Pt3TaTeSe7 (Pm)

The starting structure is that of PtSe2 (P-3m1), with 1/4 of the Pt replaced by Ta and 1/8 of the Se replaced by Te in one ordered arrangement.

Method
We optimised the atoms and lattice with plane-wave r2SCAN+D3(BJ) in our DFT code, keeping the symmetry. We then ran the hybrid HSE06+D3(BJ) (our DFT code) on the result. For comparison we relaxed it with rVV10 (our DFT code).

Computing times, on virtual CPUs of a shared AMD EPYC server
Method | k-points | One run
r2SCAN+D3(BJ) (our DFT code) | 6×9×3 | 2.1 min on 2 CPUs
r2SCAN+D3(BJ) (VASP) | 6×9×3 | not given
rVV10 (our DFT code) | 6×9×3 | 3 min on 1 CPU
r2SCAN+D3(BJ) (our DFT code, second run) | 6×9×3 | 1.7 min on 2 CPUs
HSE06+D3(BJ) (our DFT code) | 6×9×3 | 2.5 min on 12 CPUs
One run is the wall time to compute the 12-atom cell from scratch, at fixed geometry with those k-points, plus any analysis of its bands, orbitals and charges, which differs between methods.

HSE06+D3(BJ) tends to make a metal's bands too wide and its moments too large, so a GGA is often nearer to measurement. The density of states is a broadened average over interpolated bands, and can be 20% or more from the value at the Fermi level itself.

Properties
Property | r2SCAN+D3(BJ) | HSE06+D3(BJ) | rVV10
Formation energy (eV/atom) | −0.502 | n/a | −0.393
Volume per atom (Å³) | 22.68 | n/a | 23.46
Density of states within 0.4 eV of E_F (states/eV per atom) | 0.35 | 0.29 | 0.40

It has no band gap in r2SCAN+D3(BJ), and the states at the Fermi level are mainly Se p and Pt d. It has none in HSE06+D3(BJ) either.

Structure
data_Pt3TaTeSe7
_symmetry_space_group_name_H-M 'Pm'
_symmetry_Int_Tables_number 6
_cell_length_a 5.865
_cell_length_b 3.688
_cell_length_c 12.585
_cell_angle_alpha 90
_cell_angle_beta 91.12
_cell_angle_gamma 90
loop_
_atom_site_label
_atom_site_fract_x
_atom_site_fract_y
_atom_site_fract_z
Se1 0.7914 0 0.826
Se2 0.2746 0 0.6667
Se3 0.6976 0.5 0.5777
Se4 0.2204 0.5 0.4257
Se5 0.7653 0 0.3345
Se6 0.2237 0 0.1728
Se7 0.7717 0.5 0.0796
Te1 0.2648 0.5 0.9099
Ta1 0.9802 0 0.5249
Pt1 0.0102 0 0.999
Pt2 0.0053 0.5 0.7297
Pt3 0.9947 0.5 0.2535